Cd2Co3O5 (I-4m2)

This crystal was built from Cd2Zn3O5 (I-4m2; itself made from ZnO by substitution) by replacing Zn by Co.

How was it computed?
VASP relaxed the cell in PBEsol, with PBE PAW potentials (O, Co, Cd), a 520 eV cutoff, Gaussian smearing of 0.1 eV. That geometry also served for r2SCAN (VASP). A copy was also relaxed with the machine-learned potential PET-OMat-S.

Computing times, on virtual CPUs of a shared server
Method | k-points | One run
PBEsol (VASP) | 9×9×9 | 2.2 min on 12 CPUs
r2SCAN (VASP) | 9×9×9 | 16 min on 16 CPUs
PET-OMat-S | n/a | under 1 s on 1 CPU
One run is the wall time to compute the 10-atom cell from scratch, at fixed geometry with those k-points, plus any analysis of its bands, orbitals and charges, which differs between methods.

The density of states is a broadened average over interpolated bands, and can be 20% or more from the value at the Fermi level itself. PBEsol often misses the gap of magnetic compounds like this one. The spins were started parallel, and another order may lie lower.

What does the calculation predict?
Property | Method and value
Formation energy (eV/atom) | PBEsol gives −0.786
Spin moment per atom (μB) | PBEsol gives 0.84, r2SCAN gives 0.90
Volume per atom (Å³) | PBEsol gives 12.76, PET-OMat-S gives 14.00
Bulk modulus (GPa) | PET-OMat-S gives 112
Density of states at E_F (states/eV per atom) | PBEsol gives 0.64, r2SCAN gives 0.23

It has no band gap in PBEsol, and the states at the Fermi level are mainly Co d. Local-orbital PBE in the program CP2K has no result, as it didn't converge within the allowed steps.

What is known of its stability?
At 0 K, PET-OMat-S finds no imaginary vibration in a supercell of 40 atoms.

Where are the atoms?
{"space_group": "I-4m2 (No. 119)", "abc_angstrom": [3.309, 3.309, 23.309], "angles": [90, 90, 90], "sites": [["O", "4f", 0, 0.5, 0.1258], ["O", "2d", 0.5, 0, 0.25], ["O", "4f", 0.5, 0, 0.0418], ["Co", "4e", 0, 0, 0.084], ["Co", "2b", 0, 0, 0.5], ["Cd", "4e", 0, 0, 0.3106]]}